Computed properties of Nb2Mn3Pt (P63/mmc)

The starting structure is a calculated one from the Alexandria database (agm002345873).

How was it computed?
We optimised the atoms and lattice with plane-wave r2SCAN in our DFT code, keeping the symmetry. For comparison we relaxed it with the hybrid HSE06 (our DFT code), PBEsol (our DFT code) and the machine-learned potential PET-OMat-S.

Computing times, on virtual CPUs of a shared AMD EPYC server
Method | k-points | One run
r2SCAN (our DFT code) | 8×8×4 | 52 s on 1 CPU
r2SCAN (VASP) | 8×8×4 | not given
PBEsol (our DFT code) | 8×8×4 | 23 s on 1 CPU
r2SCAN-L (VASP) | 8×8×4 | not given
r2SCAN (our DFT code, second run) | 8×8×4 | 38 s on 1 CPU
HSE06 (our DFT code) | 8×8×4 | 46 s on 8 CPUs
HISS (our DFT code) | 8×8×4 | 53 s on 8 CPUs
PET-OMat-S | n/a | under 1 s on 1 CPU
One run is the wall time to compute the 12-atom cell from scratch, at fixed geometry with those k-points, plus any analysis of its bands, orbitals and charges, which differs between methods.

The properties listed below are for a state with no moment on Mn. The formation energy's elemental references include antiferromagnetic fcc Mn. HSE06 tends to make a metal's bands too wide and its moments too large, so a GGA is often nearer to measurement. The density of states is a broadened average over interpolated bands, and can be 20% or more from the value at the Fermi level itself.

Where are the atoms?
The crystal is hexagonal (P63/mmc). Its primitive cell in extended XYZ format, in Å:
12
Lattice="4.7857 0 0 -2.3929 4.1446 0 0 0 8.2977" pbc="T T T"
Mn 2.393 2.665 2.074
Mn 0 1.48 6.223
Mn -1.111 3.405 6.223
Mn 3.504 0.74 2.074
Mn 1.281 0.74 2.074
Mn 1.111 3.405 6.223
Nb 0 2.763 0.613
Nb 2.393 1.382 7.685
Nb 2.393 1.382 4.762
Nb 0 2.763 3.536
Pt 0 0 0
Pt 0 0 4.149

What does the calculation predict?
Property | r2SCAN | HSE06 | PBEsol | PET-OMat-S
Formation energy (eV/atom) | −0.112 | 0.631 | −0.344 | −0.320
Volume per atom (Å³) | 13.72 | 13.70 | 13.49 | 13.99
Bulk modulus (GPa) | n/a | n/a | 270 | 213
Density of states within 0.4 eV of E_F (states/eV per atom) | 0.92 | 0.57 | 1.01 | n/a
Shear modulus (GPa) | n/a | n/a | 114 | 77
Debye temperature from elasticity (K) | n/a | n/a | 447 | 371
Highest phonon at Γ (cm⁻¹) | n/a | n/a | 314 | 317

It has no band gap in r2SCAN, and the states at the Fermi level are mainly Mn d and Nb d. It has none in HSE06 or HISS either.

What is known of its stability?
At 0 K, PBEsol finds no imaginary vibration at the zone centre.